Relaxed structures: TiSn3S6Se2

In TiSn3S6Se2, every Sn atom was replaced by Zr, Nb, Hf or W. Each began in the structure of TiSn3S6Se2, and the atoms and the lattice relaxed within its symmetry.

TiSn3S6Se2 (R-3m), relaxed in PBEsol (GPAW):
{"group": "R-3m", "cell": {"a": 7.474, "c": 17.152}, "sites": [["S", "18h", 0.0193, 0.5097, 0.2462], ["Se", "6c", 0, 0, 0.2397], ["Sn", "9e", 0, 0.5, 0], ["Ti", "3b", 0, 0, 0.5]]}

TiSn3S6Se2 (R-3m), relaxed in AM05 (VASP):
{"group": "R-3m", "cell": {"a": 7.532, "c": 17.223}, "sites": [["S", "18h", 0.0231, 0.5116, 0.2466], ["Se", "6c", 0, 0, 0.241], ["Sn", "9e", 0, 0.5, 0], ["Ti", "3b", 0, 0, 0.5]]}

TiSn3S6Se2 (R-3m), relaxed in r2SCAN+rVV10 (VASP):
{"group": "R-3m", "cell": {"a": 7.477, "c": 17.349}, "sites": [["S", "18h", 0.0194, 0.5097, 0.2473], ["Se", "6c", 0, 0, 0.2413], ["Sn", "9e", 0, 0.5, 0], ["Ti", "3b", 0, 0, 0.5]]}

TiZr3S6Se2 (R-3m), relaxed in PBEsol (GPAW):
{"group": "R-3m", "cell": {"a": 7.357, "c": 17.039}, "sites": [["S", "18h", 0.0178, 0.5089, 0.2473], ["Se", "6c", 0, 0, 0.2379], ["Ti", "3b", 0, 0, 0.5], ["Zr", "9e", 0, 0.5, 0]]}

TiNb3S6Se2 (R-3m), relaxed in PBEsol (GPAW):
{"group": "R-3m", "cell": {"a": 6.874, "c": 16.91}, "sites": [["Nb", "9e", 0, 0.5, 0], ["S", "18h", 0.002, 0.501, 0.7516], ["Se", "6c", 0, 0, 0.2357], ["Ti", "3b", 0, 0, 0.5]]}

TiHf3S6Se2 (R-3m), relaxed in r2SCAN (VASP):
{"group": "R-3m", "cell": {"a": 7.412, "c": 17.327}, "sites": [["Hf", "9e", 0, 0.5, 0], ["S", "18h", 0.0219, 0.5109, 0.2492], ["Se", "6c", 0, 0, 0.2416], ["Ti", "3b", 0, 0, 0.5]]}

TiHf3S6Se2 (R-3m), relaxed in PBEsol (GPAW):
{"group": "R-3m", "cell": {"a": 7.314, "c": 17.047}, "sites": [["Hf", "9e", 0, 0.5, 0], ["S", "18h", 0.0165, 0.5082, 0.248], ["Se", "6c", 0, 0, 0.2386], ["Ti", "3b", 0, 0, 0.5]]}

TiW3S6Se2 (R-3m), unstable to distortion according to a learned potential, relaxed in PBEsol (GPAW):
{"group": "R-3m", "cell": {"a": 6.643, "c": 16.741}, "sites": [["S", "18h", 0.013, 0.5065, 0.7503], ["Se", "6c", 0, 0, 0.2344], ["Ti", "3b", 0, 0, 0.5], ["W", "9e", 0, 0.5, 0]]}

TiW3S6Se2 (R-3m), unstable to distortion according to a learned potential, relaxed in AM05 (VASP):
{"group": "R-3m", "cell": {"a": 6.65, "c": 16.759}, "sites": [["S", "18h", 0.0114, 0.5057, 0.7501], ["Se", "6c", 0, 0, 0.2349], ["Ti", "3b", 0, 0, 0.5], ["W", "9e", 0, 0.5, 0]]}

TiW3S6Se2 (R-3m), unstable to distortion according to a learned potential, relaxed in r2SCAN+rVV10 (VASP):
{"group": "R-3m", "cell": {"a": 6.738, "c": 16.969}, "sites": [["S", "18h", 0.0066, 0.5033, 0.7493], ["Se", "6c", 0, 0, 0.2368], ["Ti", "3b", 0, 0, 0.5], ["W", "9e", 0, 0.5, 0]]}
